Relaxed structures: Mg2Zn2Se3Te

Films of Mg2Zn2Se3Te with (010) faces were cut to different thicknesses. Each has the bulk's composition, and bare surfaces. Indices refer to the conventional cell of the ordered crystal (Cm). The in-plane lattice was held at the bulk's, and all atoms relaxed.

Mg2Zn2Se3Te (Cm), relaxed in HSE06:
{"group": "Cm", "cell": {"a": 13.871, "b": 4.209, "c": 7.309, "beta": 99.68}, "sites": [["Mg", "2a", 0.2512, 0, 0.7288], ["Mg", "2a", 0.4897, 0.5, 0.9999], ["Se", "2a", 0.1824, 0.5, 0.554], ["Se", "2a", 0.4384, 0.5, 0.3277], ["Se", "2a", 0.4387, 0, 0.8002], ["Te", "2a", 0.1927, 0, 0.0719], ["Zn", "2a", 0.0003, 0.5, 0.4979], ["Zn", "2a", 0.2567, 0.5, 0.2697]]}

Mg2Zn2Se3Te (Cm), relaxed in r2SCAN+D3(BJ):
{"group": "Cm", "cell": {"a": 13.739, "b": 4.171, "c": 7.249, "beta": 99.63}, "sites": [["Mg", "2a", 0.2512, 0, 0.7279], ["Mg", "2a", 0.4895, 0.5, 0.0003], ["Se", "2a", 0.1817, 0.5, 0.5532], ["Se", "2a", 0.4384, 0.5, 0.3289], ["Se", "2a", 0.4391, 0, 0.7995], ["Te", "2a", 0.1932, 0, 0.0726], ["Zn", "2a", 0.0001, 0.5, 0.4974], ["Zn", "2a", 0.2568, 0.5, 0.2702]]}

The (010) surface of Mg2Zn2Se3Te (Cm), 4.2 Å film, relaxed in HSE06:
16
Lattice="7.309 -0.0126 0 -2.3085 13.6773 0 0 0 15.0877" pbc="T T F"
Te 6.247 4.332 5.839
Se 1.475 0.805 6.42
Se 3.849 8.005 6.423
Se 1.599 11.299 6.626
Mg 1.134 3.22 7.011
Mg 5.894 6.709 7.129
Zn 1.174 13.559 7.355
Zn 3.532 10.141 7.492
Zn 4.687 3.303 7.596
Zn 2.328 6.721 7.733
Mg 4.739 13.548 7.959
Mg -0.02 10.059 8.077
Se 2.753 4.461 8.462
Se 5.003 1.167 8.665
Se 0.321 7.643 8.667
Te 5.093 11.17 9.249

The (010) surface of Mg2Zn2Se3Te (Cm), 4.2 Å film, relaxed in PBEsol:
16
Lattice="7.2683 -0.001 0 -2.2743 13.5534 0 0 0 15.0877" pbc="T T F"
Te 6.215 4.287 5.834
Se 1.48 0.789 6.404
Se 3.824 7.954 6.412
Se 1.638 11.226 6.607
Mg 1.14 3.196 7.048
Mg 5.842 6.635 7.176
Zn 1.188 13.452 7.369
Zn 3.529 10.059 7.507
Zn 4.666 3.282 7.58
Zn 2.326 6.676 7.719
Mg 4.705 13.411 7.912
Mg 0.003 9.972 8.04
Se 2.776 4.45 8.481
Se 4.961 1.177 8.676
Se 0.343 7.566 8.684
Te 5.078 11.064 9.253

The (010) surface of Mg2Zn2Se3Te (Cm), 4.2 Å film, relaxed in r2SCAN:
16
Lattice="7.2891 -0.0103 0 -2.298 13.6278 0 0 0 15.0877" pbc="T T F"
Te 6.226 4.309 5.832
Se 1.479 0.797 6.427
Se 3.835 7.987 6.428
Se 1.612 11.271 6.631
Mg 1.136 3.21 7.017
Mg 5.865 6.674 7.144
Zn 1.177 13.516 7.36
Zn 3.525 10.107 7.502
Zn 4.674 3.293 7.586
Zn 2.326 6.702 7.728
Mg 4.716 13.488 7.944
Mg -0.013 10.024 8.071
Se 2.761 4.458 8.457
Se 4.984 1.173 8.659
Se 0.33 7.611 8.661
Te 5.077 11.122 9.256

The (010) surface of Mg2Zn2Se3Te (Cm), 4.2 Å film, relaxed in r2SCAN+D3(BJ):
16
Lattice="7.248 -0.0069 0 -2.2788 13.5496 0 0 0 15.0877" pbc="T T F"
Te 6.189 4.283 5.813
Se 1.466 0.789 6.412
Se 3.815 7.945 6.407
Se 1.61 11.209 6.618
Mg 1.133 3.196 7.015
Mg 5.835 6.635 7.142
Zn 1.178 13.445 7.362
Zn 3.516 10.052 7.503
Zn 4.655 3.277 7.585
Zn 2.317 6.671 7.726
Mg 4.696 13.41 7.946
Mg -0.007 9.971 8.073
Se 2.749 4.435 8.469
Se 4.955 1.17 8.68
Se 0.326 7.564 8.676
Te 5.049 11.058 9.274

The (010) surface of Mg2Zn2Se3Te (Cm), 6.3 Å film, relaxed in HSE06:
24
Lattice="7.309 -0.0126 0 -2.3085 13.6773 0 0 0 17.1751" pbc="T T F"
Te 6.088 4.176 6.216
Se 1.446 0.844 6.4
Se 3.573 7.726 6.433
Se 1.355 11.189 6.371
Mg 1.291 3.304 6.804
Mg 5.889 6.812 6.834
Zn 3.391 10.067 6.886
Zn 1.223 13.511 6.988
Mg 0.211 0.246 8.588
Se 5.002 0.961 8.588
Zn 5.061 3.506 8.588
Se 2.704 4.438 8.588
Zn 2.63 6.959 8.588
Se 0.202 7.726 8.587
Mg 0.356 10.312 8.588
Te 5.032 11.144 8.587
Zn 1.223 13.511 10.188
Mg 5.889 6.812 10.341
Zn 3.391 10.067 10.289
Mg 1.291 3.303 10.371
Se 3.573 7.726 10.742
Se 1.446 0.844 10.775
Se 1.355 11.189 10.804
Te 6.088 4.176 10.959

The (010) surface of Mg2Zn2Se3Te (Cm), 6.3 Å film, relaxed in PBEsol:
24
Lattice="7.2683 -0.001 0 -2.2743 13.5534 0 0 0 17.1751" pbc="T T F"
Te 6.039 4.119 6.224
Se 1.454 0.824 6.39
Se 3.527 7.666 6.437
Se 1.372 11.107 6.368
Mg 1.299 3.282 6.824
Mg 5.846 6.754 6.858
Zn 3.37 9.981 6.937
Zn 1.237 13.39 7.042
Mg 0.229 0.259 8.586
Se 4.981 0.982 8.587
Zn 5.053 3.499 8.588
Se 2.727 4.428 8.589
Zn 2.64 6.917 8.588
Se 0.231 7.644 8.588
Mg 0.397 10.224 8.588
Te 5.027 11.048 8.586
Zn 1.237 13.39 10.132
Zn 3.371 9.981 10.237
Mg 5.846 6.754 10.319
Mg 1.298 3.281 10.352
Se 3.528 7.667 10.739
Se 1.454 0.823 10.783
Se 1.373 11.107 10.807
Te 6.038 4.118 10.953

The (010) surface of Mg2Zn2Se3Te (Cm), 6.3 Å film, relaxed in r2SCAN:
24
Lattice="7.2891 -0.0103 0 -2.298 13.6278 0 0 0 17.1751" pbc="T T F"
Te 6.065 4.152 6.215
Se 1.46 0.837 6.405
Se 3.548 7.704 6.44
Se 1.362 11.158 6.379
Mg 1.3 3.297 6.797
Mg 5.866 6.789 6.832
Zn 3.371 10.027 6.916
Zn 1.226 13.459 7.018
Mg 0.216 0.25 8.588
Se 4.993 0.97 8.588
Zn 5.054 3.506 8.587
Se 2.705 4.431 8.587
Zn 2.624 6.937 8.587
Se 0.203 7.688 8.587
Mg 0.362 10.269 8.588
Te 5.02 11.102 8.588
Zn 1.226 13.459 10.157
Mg 5.865 6.789 10.342
Zn 3.371 10.027 10.26
Mg 1.3 3.297 10.377
Se 3.547 7.703 10.735
Se 1.46 0.838 10.771
Se 1.362 11.158 10.797
Te 6.065 4.152 10.959

The (010) surface of Mg2Zn2Se3Te (Cm), 6.3 Å film, relaxed in r2SCAN+D3(BJ):
24
Lattice="7.248 -0.0069 0 -2.2788 13.5496 0 0 0 17.1751" pbc="T T F"
Te 6.024 4.125 6.21
Se 1.444 0.831 6.398
Se 3.525 7.653 6.433
Se 1.352 11.091 6.371
Mg 1.298 3.285 6.793
Mg 5.841 6.756 6.83
Zn 3.36 9.972 6.912
Zn 1.227 13.386 7.016
Mg 0.22 0.256 8.588
Se 4.966 0.969 8.588
Zn 5.033 3.494 8.588
Se 2.691 4.407 8.588
Zn 2.619 6.901 8.588
Se 0.207 7.643 8.588
Mg 0.373 10.214 8.588
Te 4.998 11.042 8.588
Zn 1.227 13.386 10.159
Mg 5.841 6.756 10.345
Zn 3.36 9.972 10.263
Mg 1.298 3.285 10.382
Se 3.525 7.653 10.742
Se 1.444 0.831 10.777
Se 1.352 11.091 10.804
Te 6.024 4.125 10.965

The (010) surface of Mg2Zn2Se3Te (Cm), 8.3 Å film, relaxed in HSE06:
32
Lattice="7.309 -0.0126 0 -2.3085 13.6773 0 0 0 19.2624" pbc="T T F"
Te 6.039 4.191 6.064
Se 1.412 0.828 6.348
Se 1.406 11.185 6.353
Se 3.619 7.74 6.454
Mg 1.158 3.266 6.874
Mg 5.865 6.739 7.017
Zn 3.41 10.058 7.014
Zn 1.145 13.469 7.06
Zn 4.904 3.42 8.308
Mg 0.096 0.194 8.425
Zn 2.604 6.922 8.513
Mg 0.357 10.297 8.495
Se 4.906 0.928 8.634
Se 2.625 4.406 8.595
Se 0.233 7.728 8.66
Te 5.027 11.109 8.733
Te 6.181 4.27 10.529
Se 1.387 0.89 10.602
Se 3.752 7.767 10.629
Zn 3.758 0.083 10.75
Se 1.471 11.244 10.667
Mg 1.511 3.458 10.768
Mg -1.058 7.033 10.838
Zn 3.75 10.258 10.955
Zn 4.564 3.22 12.248
Zn 2.3 6.63 12.202
Mg 4.711 13.577 12.246
Mg 0.003 10.105 12.388
Se 4.774 0.901 12.808
Se 2.56 4.346 12.909
Se 0.258 7.667 12.914
Te 4.885 11.029 13.198

The (010) surface of Mg2Zn2Se3Te (Cm), 8.3 Å film, relaxed in PBEsol:
32
Lattice="7.2683 -0.001 0 -2.2743 13.5534 0 0 0 19.2624" pbc="T T F"
Te 5.982 4.136 6.074
Se 1.426 0.814 6.331
Se 1.44 11.106 6.348
Se 3.582 7.681 6.477
Mg 1.147 3.241 6.924
Mg 5.807 6.656 7.104
Zn 3.396 9.972 7.076
Zn 1.157 13.351 7.105
Zn 4.881 3.399 8.31
Mg 0.104 0.198 8.405
Zn 2.607 6.879 8.534
Mg 0.394 10.216 8.487
Se 4.876 0.939 8.646
Se 2.639 4.394 8.614
Se 0.261 7.656 8.689
Te 5.018 11.009 8.764
Te 6.155 4.233 10.499
Se 1.397 0.879 10.573
Se 3.738 7.716 10.616
Se 1.502 11.171 10.648
Zn 3.744 0.103 10.728
Mg 1.531 3.439 10.776
Mg -1.033 6.975 10.857
Zn 3.744 10.175 10.953
Zn 4.533 3.196 12.186
Zn 2.295 6.574 12.157
Mg 4.67 13.433 12.158
Mg 0.01 10.018 12.339
Se 4.719 0.904 12.785
Se 2.578 4.33 12.915
Se 0.289 7.591 12.931
Te 4.845 10.912 13.189

The (010) surface of Mg2Zn2Se3Te (Cm), 8.3 Å film, relaxed in r2SCAN:
32
Lattice="7.2891 -0.0103 0 -2.298 13.6278 0 0 0 19.2624" pbc="T T F"
Te 6.01 4.162 6.069
Se 1.424 0.822 6.355
Se 1.415 11.155 6.361
Se 3.595 7.716 6.466
Mg 1.166 3.26 6.866
Mg 5.841 6.712 7.022
Zn 3.391 10.018 7.038
Zn 1.147 13.418 7.085
Zn 4.895 3.415 8.318
Mg 0.097 0.198 8.426
Zn 2.602 6.901 8.524
Mg 0.367 10.259 8.499
Se 4.889 0.934 8.639
Se 2.624 4.398 8.595
Se 0.239 7.694 8.659
Te 5.014 11.065 8.732
Te 6.163 4.251 10.531
Se 1.388 0.88 10.604
Se 3.74 7.747 10.623
Zn 3.751 0.088 10.739
Se 1.475 11.212 10.668
Mg 1.516 3.445 10.763
Mg -1.052 7.012 10.836
Zn 3.746 10.229 10.944
Zn 4.539 3.204 12.224
Zn 2.296 6.605 12.177
Mg 4.692 13.526 12.24
Mg 0.017 10.074 12.396
Se 4.744 0.902 12.796
Se 2.564 4.341 12.901
Se 0.275 7.635 12.908
Te 4.861 10.976 13.194

The (010) surface of Mg2Zn2Se3Te (Cm), 8.3 Å film, relaxed in r2SCAN+D3(BJ):
32
Lattice="7.248 -0.0069 0 -2.2788 13.5496 0 0 0 19.2624" pbc="T T F"
Te 5.968 4.135 6.064
Se 1.412 0.818 6.35
Se 1.41 11.09 6.355
Se 3.572 7.667 6.462
Mg 1.161 3.249 6.87
Mg 5.813 6.674 7.03
Zn 3.381 9.962 7.044
Zn 1.148 13.345 7.09
Zn 4.871 3.4 8.318
Mg 0.099 0.202 8.424
Zn 2.594 6.865 8.526
Mg 0.375 10.202 8.495
Se 4.863 0.931 8.646
Se 2.609 4.374 8.604
Se 0.24 7.65 8.666
Te 4.993 11.006 8.739
Te 6.133 4.232 10.523
Se 1.379 0.875 10.596
Se 3.723 7.706 10.616
Zn 3.733 0.09 10.737
Se 1.47 11.149 10.658
Mg 1.514 3.427 10.768
Mg -1.04 6.976 10.838
Zn 3.732 10.175 10.944
Zn 4.52 3.187 12.219
Zn 2.288 6.57 12.173
Mg 4.673 13.448 12.233
Mg 0.022 10.023 12.392
Se 4.712 0.892 12.8
Se 2.549 4.316 12.908
Se 0.272 7.593 12.913
Te 4.829 10.91 13.199

The (010) surface of Mg2Zn2Se3Te (Cm), 10.4 Å film, relaxed in HSE06:
40
Lattice="7.309 -0.0126 0 -2.3085 13.6773 0 0 0 21.3498" pbc="T T F"
Te 6.026 4.147 6.124
Se 1.335 11.179 6.333
Se 1.398 0.809 6.4
Se 3.554 7.692 6.447
Mg 1.174 3.253 6.855
Mg 5.83 6.732 6.933
Zn 3.342 10.029 6.898
Zn 1.149 13.462 7.061
Zn 4.94 3.423 8.421
Mg 0.115 0.194 8.519
Zn 2.574 6.905 8.55
Mg 0.316 10.287 8.5
Se 4.923 0.92 8.631
Se 2.644 4.403 8.559
Se 0.197 7.716 8.576
Te 4.991 11.098 8.56
Zn 3.779 0.06 10.675
Se 1.418 0.891 10.675
Mg 1.536 3.464 10.675
Te 6.16 4.236 10.675
Mg -1.13 7.039 10.675
Se 3.656 7.731 10.675
Zn 3.675 10.228 10.675
Se 1.404 11.221 10.675
Se 4.923 0.92 12.719
Mg 0.115 0.194 12.831
Se 2.644 4.403 12.791
Zn 2.574 6.905 12.8
Se 0.197 7.716 12.774
Te 4.991 11.098 12.789
Zn 4.94 3.423 12.929
Mg 0.316 10.287 12.85
Zn 1.149 13.462 14.288
Mg 5.83 6.732 14.417
Mg 1.174 3.253 14.495
Zn 3.342 10.029 14.452
Se 1.397 0.809 14.95
Se 3.554 7.692 14.903
Se 1.335 11.179 15.017
Te 6.026 4.147 15.225

The (010) surface of Mg2Zn2Se3Te (Cm), 10.4 Å film, relaxed in PBEsol:
40
Lattice="7.2683 -0.001 0 -2.2743 13.5534 0 0 0 21.3498" pbc="T T F"
Te 5.969 4.081 6.15
Se 1.358 11.102 6.339
Se 1.403 0.785 6.406
Se 3.511 7.632 6.47
Mg 1.17 3.223 6.904
Mg 5.776 6.656 6.995
Zn 3.321 9.943 6.959
Zn 1.161 13.344 7.125
Zn 4.926 3.404 8.446
Mg 0.121 0.196 8.53
Mg 0.351 10.204 8.506
Se 2.663 4.391 8.573
Zn 2.579 6.861 8.572
Se 0.226 7.64 8.586
Te 4.978 10.994 8.585
Se 4.892 0.931 8.658
Zn 3.767 0.071 10.675
Se 1.431 0.881 10.675
Mg 1.552 3.448 10.675
Te 6.129 4.203 10.675
Mg -1.115 6.996 10.675
Se 3.629 7.68 10.675
Zn 3.663 10.147 10.675
Se 1.426 11.144 10.675
Se 4.892 0.931 12.691
Mg 0.121 0.196 12.819
Se 2.663 4.391 12.777
Zn 2.579 6.861 12.778
Se 0.226 7.64 12.764
Mg 0.351 10.204 12.844
Te 4.979 10.994 12.764
Zn 4.926 3.404 12.904
Zn 1.161 13.344 14.224
Mg 1.17 3.223 14.446
Mg 5.776 6.656 14.355
Zn 3.321 9.943 14.39
Se 1.402 0.784 14.943
Se 3.511 7.632 14.88
Se 1.358 11.102 15.01
Te 5.969 4.081 15.2

The (010) surface of Mg2Zn2Se3Te (Cm), 10.4 Å film, relaxed in r2SCAN:
40
Lattice="7.2891 -0.0103 0 -2.298 13.6278 0 0 0 21.3498" pbc="T T F"
Te 5.999 4.118 6.131
Se 1.345 11.15 6.344
Se 1.41 0.802 6.411
Se 3.53 7.67 6.463
Mg 1.181 3.245 6.853
Mg 5.805 6.704 6.941
Zn 3.324 9.99 6.931
Zn 1.152 13.412 7.093
Zn 4.929 3.416 8.43
Mg 0.117 0.195 8.524
Mg 0.325 10.249 8.505
Se 4.908 0.924 8.643
Se 2.643 4.396 8.561
Zn 2.568 6.884 8.561
Se 0.201 7.682 8.578
Te 4.978 11.053 8.569
Zn 3.772 0.062 10.675
Se 1.424 0.886 10.675
Mg 1.541 3.455 10.675
Te 6.141 4.218 10.675
Mg -1.13 7.019 10.675
Se 3.636 7.709 10.675
Zn 3.664 10.194 10.675
Se 1.408 11.187 10.675
Se 4.908 0.924 12.707
Mg 0.117 0.195 12.826
Se 2.643 4.396 12.788
Zn 2.568 6.884 12.789
Se 0.201 7.682 12.771
Mg 0.325 10.249 12.845
Te 4.978 11.053 12.781
Zn 4.929 3.416 12.92
Zn 1.152 13.412 14.257
Mg 5.805 6.705 14.408
Zn 3.323 9.99 14.419
Mg 1.182 3.245 14.497
Se 1.41 0.802 14.939
Se 3.53 7.67 14.887
Se 1.345 11.15 15.006
Te 5.999 4.118 15.218

The (010) surface of Mg2Zn2Se3Te (Cm), 10.4 Å film, relaxed in r2SCAN+D3(BJ):
40
Lattice="7.248 -0.0069 0 -2.2788 13.5496 0 0 0 21.3498" pbc="T T F"
Te 5.957 4.089 6.134
Se 1.338 11.085 6.344
Se 1.396 0.796 6.412
Se 3.507 7.62 6.465
Mg 1.179 3.234 6.857
Mg 5.778 6.668 6.95
Zn 3.313 9.934 6.938
Zn 1.153 13.338 7.101
Zn 4.906 3.401 8.439
Mg 0.119 0.2 8.529
Mg 0.333 10.193 8.508
Se 2.629 4.372 8.572
Zn 2.561 6.847 8.569
Se 0.204 7.638 8.587
Te 4.957 10.995 8.578
Se 4.881 0.921 8.653
Zn 3.753 0.062 10.675
Se 1.414 0.878 10.675
Mg 1.535 3.434 10.675
Te 6.11 4.201 10.675
Mg -1.12 6.984 10.675
Se 3.619 7.667 10.675
Zn 3.649 10.14 10.675
Se 1.401 11.124 10.675
Se 4.881 0.921 12.697
Mg 0.119 0.2 12.821
Se 2.629 4.372 12.778
Zn 2.561 6.847 12.78
Se 0.204 7.638 12.763
Mg 0.333 10.193 12.841
Te 4.957 10.995 12.772
Zn 4.906 3.401 12.911
Zn 1.153 13.338 14.248
Mg 5.778 6.668 14.4
Zn 3.313 9.934 14.412
Mg 1.179 3.234 14.493
Se 1.396 0.796 14.938
Se 3.507 7.62 14.885
Se 1.338 11.085 15.006
Te 5.957 4.089 15.216
